Relaxed structures: Hf4W

In Hf4W, every W atom was replaced by Cr or Mo. Each began in the structure of Hf4W, and the atoms and the lattice relaxed within its symmetry.

Hf4W (I4/m), relaxed in PBEsol (our DFT code):
{"group": "I4/m", "cell": {"a": 7.734, "c": 3.377}, "sites": [["Hf", "8h", 0.0895, 0.7245, 0.5], ["W", "2a", 0, 0, 0]]}

Hf4W (I4/m), relaxed in vdW-DF3-opt1 (Quantum ESPRESSO):
{"group": "I4/m", "cell": {"a": 7.726, "c": 3.377}, "sites": [["Hf", "8h", 0.0895, 0.7242, 0.5], ["W", "2a", 0, 0, 0]]}

Hf4Cr (I4/m), relaxed in vdW-DF3-opt1 (Quantum ESPRESSO):
{"group": "I4/m", "cell": {"a": 7.681, "c": 3.262}, "sites": [["Cr", "2a", 0, 0, 0], ["Hf", "8h", 0.0859, 0.7311, 0.5]]}

Hf4Cr (I4/m), relaxed in HSE12s (our DFT code):
{"group": "I4/m", "cell": {"a": 7.931, "c": 3.292}, "sites": [["Cr", "2a", 0, 0, 0], ["Hf", "8h", 0.0849, 0.7378, 0.5]]}

Hf4Mo (I4/m), relaxed in vdW-DF3-opt1 (Quantum ESPRESSO):
{"group": "I4/m", "cell": {"a": 7.737, "c": 3.349}, "sites": [["Hf", "8h", 0.0878, 0.7247, 0.5], ["Mo", "2a", 0, 0, 0]]}

Hf4Mo (I4/m), relaxed in r2SCAN (our DFT code):
{"group": "I4/m", "cell": {"a": 7.848, "c": 3.384}, "sites": [["Hf", "8h", 0.0875, 0.7273, 0.5], ["Mo", "2a", 0, 0, 0]]}

Hf4Mo (I4/m), relaxed in HSE12s (our DFT code):
{"group": "I4/m", "cell": {"a": 7.951, "c": 3.385}, "sites": [["Hf", "8h", 0.0866, 0.7315, 0.5], ["Mo", "2a", 0, 0, 0]]}

Hf4Mo (I4/m), relaxed in HSE06 (our DFT code):
{"group": "I4/m", "cell": {"a": 7.937, "c": 3.382}, "sites": [["Hf", "8h", 0.0869, 0.7313, 0.5], ["Mo", "2a", 0, 0, 0]]}

Hf4Cr (I4/m), held on the lattice of Hf4W, relaxed in PBEsol (our DFT code):
{"group": "I4/m", "cell": {"a": 7.734, "c": 3.378}, "sites": [["Cr", "2a", 0, 0, 0], ["Hf", "8h", 0.087, 0.7322, 0.5]]}

Hf4Cr (I4/m), held on the lattice of Hf4W, relaxed in vdW-DF3-opt1 (Quantum ESPRESSO):
{"group": "I4/m", "cell": {"a": 7.726, "c": 3.377}, "sites": [["Cr", "2a", 0, 0, 0], ["Hf", "8h", 0.0869, 0.7322, 0.5]]}

Hf4Cr (I4/m), held on the lattice of Hf4W, relaxed in r2SCAN (our DFT code):
{"group": "I4/m", "cell": {"a": 7.838, "c": 3.409}, "sites": [["Cr", "2a", 0, 0, 0], ["Hf", "8h", 0.0868, 0.7342, 0.5]]}

Hf4Cr (I4/m), held on the lattice of Hf4W, relaxed in HSE12s (our DFT code):
{"group": "I4/m", "cell": {"a": 7.939, "c": 3.417}, "sites": [["Cr", "2a", 0, 0, 0], ["Hf", "8h", 0.0855, 0.738, 0.5]]}

Hf4Cr (I4/m), held on the lattice of Hf4W, relaxed in HSE06 (our DFT code):
{"group": "I4/m", "cell": {"a": 7.927, "c": 3.412}, "sites": [["Cr", "2a", 0, 0, 0], ["Hf", "8h", 0.086, 0.7382, 0.5]]}
